WMoSiN (Pmm2)

The starting structure is that of Mo2CN (Pmm2), with half of the Mo replaced by W and C replaced by Si in one ordered arrangement.

How was it computed?
PBE: plane-wave DFT (VASP), gave the structure
PET-MAD-S 1.6: machine-learned potential, relaxed for itself
PBEsol: plane-wave DFT (GPAW), relaxed for itself

Computing times, on virtual CPUs of a shared server
Method | k-points | One run
PBE (VASP) | 14×14×7 | not given
PBEsol (GPAW) | 14×14×7 | 2.6 min on 4 CPUs
r2SCAN (Quantum ESPRESSO) | 14×14×7 | not given
PET-MAD-S 1.6 | n/a | under 1 s on 1 CPU
One run is the wall time to compute the 4-atom cell from scratch, at fixed geometry with those k-points, plus any analysis of its bands, orbitals and charges, which differs between methods.

The density of states is a broadened average over interpolated bands, and can be 20% or more from the value at the Fermi level itself. The k-mesh alone can make changes of about 3% in the density of states, so its trend here is hardly resolved.

Where are the atoms?
data_WMoSiN
_symmetry_space_group_name_H-M 'Pmm2'
_symmetry_Int_Tables_number 25
_cell_length_a 2.811
_cell_length_b 2.988
_cell_length_c 6.166
_cell_angle_alpha 90
_cell_angle_beta 90
_cell_angle_gamma 90
loop_
_atom_site_label
_atom_site_fract_x
_atom_site_fract_y
_atom_site_fract_z
N1 0 0.5 0.5028
Si1 0 0 0.9801
Mo1 0.5 0.5 0.2305
W1 0.5 0 0.6199

What does the calculation predict?
Property | Method and value
Formation energy (eV/atom) | PBE gives −0.107, PET-MAD-S 1.6 gives −0.125, PBEsol gives −0.234
Volume per atom (Å³) | PBE gives 12.95, PET-MAD-S 1.6 gives 12.76, PBEsol gives 12.61
Bulk modulus (GPa) | PBE gives 252, PET-MAD-S 1.6 gives 250
Density of states at E_F (states/eV per atom) | PBE gives 0.42, PBEsol gives 0.43
Shear modulus (GPa) | PBE gives 96, PET-MAD-S 1.6 gives 118
Debye temperature from elasticity (K) | PBE gives 435, PET-MAD-S 1.6 gives 478

It has no band gap in PBE, and the states at the Fermi level are mainly Mo d and W d.

What is known of its stability?
At 0 K, PBE finds no imaginary vibration at the zone centre.